Relaxed structures: YbPtGe

Films of YbPtGe with (010) faces were cut to different thicknesses. Each has the bulk's composition, and bare surfaces. The in-plane lattice was held at the bulk's, and all atoms relaxed.

YbPtGe (Pnma), relaxed in r2SCAN:
{"group": "Pnma", "cell": {"a": 7.02, "b": 4.37, "c": 7.477}, "sites": [["Ge", "4c", 0.188, 0.25, 0.4139], ["Pt", "4c", 0.2035, 0.75, 0.5873], ["Yb", "4c", 0.0052, 0.25, 0.7975]]}

YbPtGe (Pnma), relaxed in PBEsol:
{"group": "Pnma", "cell": {"a": 6.913, "b": 4.352, "c": 7.445}, "sites": [["Ge", "4c", 0.1866, 0.25, 0.4145], ["Pt", "4c", 0.2037, 0.75, 0.5882], ["Yb", "4c", 0.0055, 0.25, 0.7987]]}

YbPtGe (Pnma), relaxed in r2SCAN+D3(BJ)-ATM:
{"group": "Pnma", "cell": {"a": 6.982, "b": 4.358, "c": 7.457}, "sites": [["Ge", "4c", 0.1881, 0.25, 0.414], ["Pt", "4c", 0.2036, 0.75, 0.5875], ["Yb", "4c", 0.0051, 0.25, 0.7979]]}

The (010) surface of YbPtGe (Pnma), 4.4 Å film, relaxed in r2SCAN:
12
Lattice="7.4774 0 0 0 7.0217 0 0 0 15.1763" pbc="T T F"
Yb 6.368 0.112 6.36
Ge 3.314 0.841 6.43
Yb 4.848 3.623 6.36
Ge 0.424 4.352 6.43
Pt 1.144 1.967 6.784
Pt 2.595 5.478 6.784
Pt 4.882 1.544 8.392
Pt 6.334 5.055 8.392
Ge 7.053 2.67 8.747
Ge 4.163 6.181 8.747
Yb 2.629 3.398 8.816
Yb 1.109 6.909 8.816

The (010) surface of YbPtGe (Pnma), 4.4 Å film, relaxed in PBEsol:
12
Lattice="7.4455 0 0 0 6.9127 0 0 0 15.1763" pbc="T T F"
Yb 6.298 0.125 6.39
Ge 3.279 0.893 6.398
Yb 4.87 3.581 6.39
Ge 0.444 4.349 6.398
Pt 1.088 1.968 6.766
Pt 2.635 5.424 6.766
Pt 4.811 1.489 8.41
Pt 6.358 4.945 8.41
Ge 7.002 2.563 8.778
Yb 2.575 3.332 8.786
Ge 4.167 6.02 8.778
Yb 1.148 6.788 8.786

The (010) surface of YbPtGe (Pnma), 4.4 Å film, relaxed in r2SCAN+D3(BJ)-ATM:
12
Lattice="7.4556 0 0 0 6.9834 0 0 0 15.1763" pbc="T T F"
Yb 6.358 0.111 6.353
Ge 3.317 0.834 6.424
Yb 4.826 3.602 6.353
Ge 0.411 4.326 6.424
Pt 1.148 1.956 6.781
Pt 2.58 5.447 6.781
Pt 4.875 1.536 8.396
Pt 6.308 5.028 8.396
Ge 7.044 2.657 8.753
Yb 2.63 3.381 8.823
Ge 4.139 6.149 8.753
Yb 1.098 6.873 8.823

The (010) surface of YbPtGe (Pnma), 6.5 Å film, relaxed in r2SCAN:
18
Lattice="7.4774 0 0 0 7.0217 0 0 0 17.3525" pbc="T T F"
Ge 3.181 1.118 6.378
Ge 0.558 4.629 6.378
Yb 6.157 0.122 6.515
Yb 5.06 3.632 6.515
Pt 0.882 2.118 6.631
Pt 2.856 5.629 6.631
Pt 4.476 1.444 8.676
Ge 6.837 2.33 8.676
Yb 2.282 3.474 8.676
Pt 6.74 4.955 8.676
Ge 4.379 5.841 8.676
Yb 1.456 6.985 8.676
Pt 0.882 2.118 10.722
Pt 2.856 5.629 10.722
Yb 6.157 0.122 10.837
Yb 5.06 3.632 10.837
Ge 3.181 1.118 10.975
Ge 0.558 4.629 10.975

The (010) surface of YbPtGe (Pnma), 6.5 Å film, relaxed in PBEsol:
18
Lattice="7.4455 0 0 0 6.9127 0 0 0 17.3525" pbc="T T F"
Ge 3.173 1.103 6.376
Ge 0.55 4.559 6.376
Yb 6.131 0.122 6.532
Yb 5.037 3.578 6.532
Pt 0.879 2.071 6.623
Pt 2.844 5.527 6.623
Pt 4.445 1.438 8.676
Ge 6.821 2.295 8.676
Yb 2.27 3.422 8.676
Pt 6.724 4.894 8.676
Ge 4.347 5.751 8.676
Yb 1.453 6.878 8.676
Pt 0.879 2.071 10.729
Pt 2.844 5.527 10.729
Yb 6.131 0.122 10.82
Yb 5.037 3.578 10.82
Ge 3.173 1.103 10.976
Ge 0.55 4.559 10.976

The (010) surface of YbPtGe (Pnma), 6.5 Å film, relaxed in r2SCAN+D3(BJ)-ATM:
18
Lattice="7.4556 0 0 0 6.9834 0 0 0 17.3525" pbc="T T F"
Ge 3.179 1.114 6.374
Ge 0.549 4.605 6.374
Yb 6.14 0.122 6.51
Yb 5.044 3.613 6.51
Pt 0.881 2.103 6.628
Pt 2.847 5.595 6.628
Pt 4.464 1.438 8.676
Ge 6.819 2.316 8.676
Yb 2.277 3.455 8.676
Pt 6.72 4.93 8.676
Ge 4.365 5.808 8.676
Yb 1.451 6.947 8.676
Pt 0.881 2.103 10.724
Pt 2.847 5.595 10.724
Yb 6.14 0.122 10.843
Yb 5.044 3.613 10.843
Ge 3.179 1.114 10.978
Ge 0.549 4.605 10.978

The (010) surface of YbPtGe (Pnma), 8.7 Å film, relaxed in r2SCAN:
24
Lattice="7.4774 0 0 0 7.0217 0 0 0 19.5288" pbc="T T F"
Ge 3.21 0.943 6.357
Ge 0.529 4.454 6.357
Yb 6.19 0.007 6.564
Pt 0.948 1.97 6.647
Yb 5.026 3.517 6.564
Pt 2.79 5.481 6.647
Pt 4.413 1.404 8.632
Pt 6.803 4.915 8.632
Ge 6.868 2.218 8.652
Yb 2.244 3.429 8.747
Ge 4.349 5.729 8.652
Yb 1.495 6.939 8.747
Yb 5.983 0.082 10.782
Yb 5.234 3.593 10.782
Ge 3.129 1.293 10.876
Pt 0.674 2.106 10.896
Ge 0.61 4.804 10.876
Pt 3.065 5.617 10.896
Pt 4.687 1.541 12.882
Pt 6.529 5.052 12.882
Yb 2.451 3.504 12.964
Yb 1.287 7.015 12.964
Ge 6.949 2.567 13.171
Ge 4.268 6.078 13.171

The (010) surface of YbPtGe (Pnma), 8.7 Å film, relaxed in PBEsol:
24
Lattice="7.4455 0 0 0 6.9127 0 0 0 19.5288" pbc="T T F"
Ge 3.213 0.93 6.365
Ge 0.51 4.386 6.365
Yb 6.169 0.017 6.576
Yb 4.999 3.473 6.576
Pt 0.953 1.929 6.655
Pt 2.77 5.385 6.655
Pt 4.401 1.391 8.64
Pt 6.768 4.848 8.64
Ge 6.842 2.197 8.655
Yb 2.243 3.374 8.747
Ge 4.326 5.653 8.655
Yb 1.48 6.83 8.747
Yb 5.966 0.082 10.781
Yb 5.202 3.539 10.781
Ge 3.119 1.259 10.873
Pt 0.678 2.065 10.888
Ge 0.604 4.716 10.873
Pt 3.045 5.521 10.888
Pt 4.676 1.527 12.874
Pt 6.493 4.984 12.874
Yb 2.446 3.44 12.953
Yb 1.277 6.896 12.953
Ge 6.935 2.527 13.164
Ge 4.233 5.983 13.164

The (010) surface of YbPtGe (Pnma), 8.7 Å film, relaxed in r2SCAN+D3(BJ)-ATM:
24
Lattice="7.4556 0 0 0 6.9834 0 0 0 19.5288" pbc="T T F"
Ge 3.208 0.945 6.358
Ge 0.52 4.437 6.358
Yb 6.171 0.008 6.563
Pt 0.946 1.961 6.646
Yb 5.013 3.5 6.563
Pt 2.782 5.452 6.646
Pt 4.398 1.4 8.64
Pt 6.785 4.891 8.64
Ge 6.846 2.206 8.652
Yb 2.239 3.412 8.747
Ge 4.338 5.698 8.652
Yb 1.489 6.903 8.747
Yb 5.967 0.08 10.781
Yb 5.216 3.572 10.781
Ge 3.118 1.286 10.877
Pt 0.671 2.092 10.888
Ge 0.61 4.777 10.877
Pt 3.057 5.584 10.888
Pt 4.674 1.531 12.882
Pt 6.51 5.023 12.882
Yb 2.443 3.484 12.966
Yb 1.285 6.976 12.966
Ge 6.936 2.547 13.17
Ge 4.247 6.038 13.17
